Relaxed structures: Al2SiO5

One point defect at a time was put into Al2SiO5: O vacancy (site 1 of 4); O vacancy (site 2 of 4). The perfect cell has 32 atoms. Its lattice was held, and the atoms relaxed.

A neutral O vacancy (site 1 of 4) in Al2SiO5 (Pnnm), 32-atom cell, relaxed in r2SCAN (VASP) (doubtful: the result may have an error that comes from the set-up or the analysis):
31
Lattice="0 0 5.5584 7.7833 0 0 0 7.8925 0" pbc="T T T"
Si 1.931 1.976 0.01
O 4.463 5.021 0.001
O 0.571 6.782 0.003
O 1.825 1.06 1.346
O 5.992 6.806 1.32
Al 7.748 7.874 1.347
O 2.071 4.993 1.429
O 5.708 2.888 1.473
Al 4.024 3.879 1.454
Si 1.973 5.954 2.725
O 3.109 7.113 2.738
O 7.223 1.043 2.766
Al 2.921 1.107 2.798
O 3.297 2.89 2.812
O 4.494 5.033 2.813
O 0.582 6.798 2.77
Al 4.916 6.834 2.776
O 4.731 0.837 2.862
Si 5.89 2.049 2.961
Al 3.669 4.078 4.134
O 2.072 5.037 4.095
O 1.816 1.031 4.24
O 5.996 6.84 4.217
Al 0.013 7.882 4.201
O 7.182 1.053 5.549
Al 6.752 2.798 5.477
O 3.32 2.876 5.547
O 0.8 3.141 5.536
O 6.943 4.686 5.451
Si 5.86 5.893 5.528
Al 0.97 5.017 5.557

A neutral O vacancy (site 1 of 4) in Al2SiO5 (Pnnm), 32-atom cell, relaxed in PBEsol (VASP) (doubtful: the result may have an error that comes from the set-up or the analysis):
31
Lattice="0 0 5.5837 7.7981 0 0 0 7.9181 0" pbc="T T T"
Si 1.926 1.978 0.01
O 4.472 5.041 0.001
O 0.564 6.8 0.004
O 6.008 6.834 1.328
O 1.819 1.057 1.355
O 2.089 4.999 1.432
Al 7.768 7.905 1.355
O 5.716 2.905 1.48
Al 4.021 3.9 1.46
Si 1.986 5.967 2.738
O 3.117 7.141 2.748
Al 2.923 1.11 2.811
O 7.236 1.051 2.781
O 3.31 2.896 2.826
O 4.498 5.054 2.827
O 0.583 6.815 2.782
Al 4.928 6.858 2.788
O 4.737 0.835 2.873
Si 5.889 2.063 2.978
O 2.078 5.047 4.116
Al 3.687 4.085 4.156
O 6.013 6.872 4.234
Al 0.01 7.907 4.218
O 1.816 1.027 4.259
Al 6.756 2.808 5.504
O 6.958 4.695 5.464
O 7.2 1.059 5.574
O 3.327 2.881 5.573
O 0.797 3.156 5.564
Al 0.975 5.032 5.582
Si 5.88 5.918 5.552

A neutral O vacancy (site 2 of 4) in Al2SiO5 (Pnnm), 32-atom cell, relaxed in r2SCAN (VASP) (doubtful: the result may have an error that comes from the set-up or the analysis):
31
Lattice="0 0 5.5584 7.7833 0 0 0 7.8925 0" pbc="T T T"
O 7.202 1.075 0
Si 1.906 1.981 0
Al 6.757 2.839 0
O 3.29 2.864 0
O 0.805 3.161 0
O 6.998 4.716 0
O 4.5 5.019 0
Al 1.057 5.054 0
Si 5.888 5.893 0
O 0.584 6.799 0
O 1.793 1.036 1.331
O 5.994 6.828 1.341
O 5.636 2.836 1.441
Al 3.844 3.978 1.424
O 2.18 5.061 1.448
Al 7.768 7.86 1.354
O 4.563 0.71 2.779
O 7.116 1.03 2.779
Al 2.817 1.166 2.779
Si 5.727 1.911 2.779
O 3.272 2.884 2.779
O 4.52 5.014 2.779
Si 2.225 6.117 2.779
Al 4.866 6.768 2.779
O 0.697 6.865 2.779
O 5.636 2.836 4.118
Al 3.844 3.978 4.135
O 2.18 5.061 4.11
O 1.793 1.036 4.228
O 5.994 6.828 4.217
Al 7.768 7.86 4.205

A neutral O vacancy (site 2 of 4) in Al2SiO5 (Pnnm), 32-atom cell, relaxed in PBEsol (VASP) (doubtful: the result may have an error that comes from the set-up or the analysis):
31
Lattice="0 0 5.5837 7.7981 0 0 0 7.9181 0" pbc="T T T"
O 7.225 1.085 0
Si 1.902 1.982 0
O 3.297 2.867 0
Al 6.768 2.851 0
O 0.806 3.177 0
O 7.015 4.727 0
O 4.51 5.038 0
Al 1.065 5.072 0
Si 5.908 5.917 0
O 0.573 6.818 0
O 1.791 1.028 1.337
O 6.009 6.857 1.349
O 5.639 2.853 1.444
Al 3.854 3.988 1.428
Al 7.782 7.888 1.362
O 2.188 5.077 1.454
O 4.568 0.703 2.792
O 7.127 1.04 2.792
Al 2.818 1.161 2.792
Si 5.725 1.923 2.792
O 3.288 2.884 2.792
O 4.525 5.031 2.792
Si 2.241 6.141 2.792
Al 4.88 6.788 2.792
O 0.698 6.888 2.792
O 5.639 2.853 4.14
O 2.188 5.077 4.13
O 1.791 1.028 4.247
Al 3.854 3.988 4.155
O 6.009 6.857 4.234
Al 7.782 7.888 4.222
